Magnetic moments of Er2Fe2GeSe8 (Cmc21)

The starting structure is that of La2Ga2GeS8 (Cmc21), with La replaced by Er, Ga replaced by Fe, and S replaced by Se.

Method
VASP relaxed the atoms and the lattice in PBE, with PBE PAW potentials (Fe_pv, Ge_d, Se, Er_3), a 520 eV cutoff, Gaussian smearing of 0.05 eV and 4×4×2 k-points along the computed cell's own vectors. The spins are collinear and spin–orbit coupling is left out, so no moment has an orbital part. An atom's moment is the part within a sphere round it, so the atoms' moments needn't add up to the cell's. In a test, such moments on V to Ni lay typically 0.2 to 0.4 μB from measured ordered moments. In a test, a search of spin orders like the one below ended with antiparallel spins for three in four known antiferromagnets, and with parallel ones for seven in eight ferromagnets.

Computing times, on virtual CPUs of a shared Intel Xeon server
Method | k-points | Work | Runs | Total CPU time
PBE (VASP) | 4×4×2 | 1 cell of 26 atoms, relaxed | 12 | 26 h
A total includes any relaxation, mostly from another method's geometry, and further runs for band edges, spin states, other properties or references, whose cells and meshes can differ.

A machine-learned potential finds that the relaxed structure, once disturbed, distorts and gains about 36 meV per atom or more. The 4f electrons of Er are frozen in the core, as in Er³⁺, so no computed moment includes theirs. By Hund's rules the free ion has 9 μB, from spin and orbit together, and a crystal's field can lower that. The PBE formation energy is against the pure elements, each relaxed by the same method. It includes the fitted corrections of Wang et al. (2021) that the Materials Project uses: −0.472 eV for each Se. In a test on known compounds, such values lay typically 0.05 eV per atom from measured enthalpies, and over 0.18 in one case of ten. It doesn't show whether the crystal is stable against other compounds.

Structure
The crystal is orthorhombic (Cmc21). Its 26-atom cell in fractional coordinates:
a, b, c = 9.601, 9.601, 10.827 Å; α, β, γ = 90°, 90°, 38.24°
Fe 0.7015 0.7056 0.7989
Fe 0.2985 0.2944 0.2989
Fe 0.2944 0.2985 0.7989
Fe 0.7056 0.7015 0.2989
Ge 0.4215 0.5785 0.8527
Ge 0.5785 0.4215 0.3527
Se 0.9581 0.6942 0.825
Se 0.0419 0.3058 0.325
Se 0.3058 0.0419 0.825
Se 0.6942 0.9581 0.325
Se 0.7932 0.3943 0.8384
Se 0.2068 0.6057 0.3384
Se 0.6057 0.2068 0.8384
Se 0.3943 0.7932 0.3384
Se 0.709 0.6971 0.576
Se 0.291 0.3029 0.076
Se 0.3029 0.291 0.576
Se 0.6971 0.709 0.076
Se 0.2551 0.7449 0.6523
Se 0.7449 0.2551 0.1523
Se 0.1831 0.8169 0.0259
Se 0.8169 0.1831 0.5259
Er 0.9366 0.7899 0.5635
Er 0.0634 0.2101 0.0635
Er 0.2101 0.0634 0.5635
Er 0.7899 0.9366 0.0635

Spin moments in μB, without the 4f electrons of Er, in the same order of atoms:
PBE: 3.17 3.17 −3.17 −3.17 0.00 0.00 0.00 0.00 0.00 0.00 0.05 0.05 −0.05 −0.05 0.10 0.10 −0.10 −0.10 0.00 0.00 0.00 0.00 0.01 0.01 −0.01 −0.01

Results
Property | Method and value
Net spin moment of the 26-atom cell, without the 4f electrons of Er | PBE gives 0.00 μB
Formation energy | PBE gives −1.031 eV/atom
Volume | PBE gives 23.76 Å³ per atom

In PBE the state given has antiparallel spins that cancel, and a gap at the computed k-points. Its spins started with sizes of 5 μB on Fe. The crystal was first relaxed from a start with parallel spins, and two other patterns of signs were then tried at that geometry. The lower lay 210 meV per atom of Fe below the first state, so it was relaxed in its turn and is the one given. The first had parallel spins, with a net moment of 13.95 μB for this cell. An order that wasn't tried may lie lower. The relaxation kept the symmetry of the atoms and their starting spins. Any distortions of under 0.02 Å were then averaged out.